Magnetic moments of Ta2VRu3B3 (Pmma)

The starting structure is that of TaRuB (Pmma), with the Ta on one of its sites replaced by V.

Method
VASP relaxed the atoms and the lattice in PBE, with PBE PAW potentials (B, V_pv, Ru_pv, Ta_pv), a 520 eV cutoff, Gaussian smearing of 0.1 eV and 3×9×4 k-points along the computed cell's own vectors. The spins are collinear and spin–orbit coupling is left out, so no moment has an orbital part. An atom's moment is the part within a sphere round it, so the atoms' moments needn't add up to the cell's. In a test, a search of spin orders like the one below ended with antiparallel spins for three in four known antiferromagnets, and with parallel ones for seven in eight ferromagnets.

Computing times, on virtual CPUs of a shared server
Method | k-points | Work | Runs | Total CPU time
PBE (VASP) | 3×9×4 | 1 cell of 18 atoms, relaxed | 4 | 1.9 h
A total includes any relaxation, mostly from another method's geometry, and further runs for band edges, spin states, other properties or references, whose cells and meshes can differ.

The PBE formation energy is against the pure elements, each relaxed by the same method, and has no fitted corrections. In a test on known compounds, such values lay typically 0.05 eV per atom from measured enthalpies, and over 0.18 in one case of ten. It doesn't show whether the crystal is stable against other compounds.

Structure
The crystal is orthorhombic (Pmma). Its 18-atom cell in JSON:
{"lattice_angstrom": [[10.8077, 0.0, 0.0], [0.0, 3.13, 0.0], [0.0, 0.0, 6.299]], "species": ["B", "B", "B", "B", "B", "B", "V", "V", "Ru", "Ru", "Ru", "Ru", "Ru", "Ru", "Ta", "Ta", "Ta", "Ta"], "fractional": [[0.094, 0.5, 0.0571], [0.906, 0.5, 0.9429], [0.406, 0.5, 0.0571], [0.594, 0.5, 0.9429], [0.25, 0.0, 0.5475], [0.75, 0.0, 0.4525], [0.25, 0.0, 0.1436], [0.75, 0.0, 0.8564], [0.1253, 0.5, 0.4243], [0.8747, 0.5, 0.5757], [0.3747, 0.5, 0.4243], [0.6253, 0.5, 0.5757], [0.25, 0.5, 0.8044], [0.75, 0.5, 0.1956], [0.9561, 0.0, 0.2203], [0.0439, 0.0, 0.7797], [0.5439, 0.0, 0.2203], [0.4561, 0.0, 0.7797]]}

Spin moments in μB, in the same order of atoms:
PBE: 0.00 0.00 0.00 0.00 0.00 0.00 0.10 0.10 0.00 0.00 0.00 0.00 0.02 0.02 0.00 0.00 0.00 0.00

Results
Property | Method and value
Net spin moment of the 18-atom cell | PBE gives 0.25 μB
Formation energy | PBE gives −0.549 eV/atom
Volume | PBE gives 11.84 Å³ per atom

In PBE the state given has parallel spins, and no gap or one of under 0.1 eV. Its spins started with sizes of 2.5 μB on V. The crystal was first relaxed from a start with parallel spins, and one other pattern of signs was then tried at that geometry. The first state is the one given. The other had no atom with a moment of 0.1 μB or more, with a net moment of 0.00 μB for this cell, and lay within 1 meV per atom of V of it, above or below. So small a difference leaves the true order open. The relaxation kept the symmetry of the atoms and their starting spins. Any distortions of under 0.02 Å were then averaged out.